Relaxed structures: Hf3TiO8

In Hf3TiO8, every Ti atom was replaced by Ge, Zr or Sn. Each began in the structure of Hf3TiO8, and the atoms and the lattice relaxed within its symmetry.

Hf3ZrO8 (P-4m2), held on the lattice of Hf3TiO8, relaxed in PBEsol (Quantum ESPRESSO):
{"group": "P-4m2", "cell": {"a": 3.522, "c": 10.269}, "sites": [["Hf", "1b", 0.5, 0.5, 0], ["Hf", "2e", 0, 0, 0.2496], ["O", "2g", 0, 0.5, 0.1037], ["O", "2g", 0, 0.5, 0.353], ["O", "2g", 0, 0.5, 0.6048], ["O", "2g", 0, 0.5, 0.8541], ["Zr", "1c", 0.5, 0.5, 0.5]]}
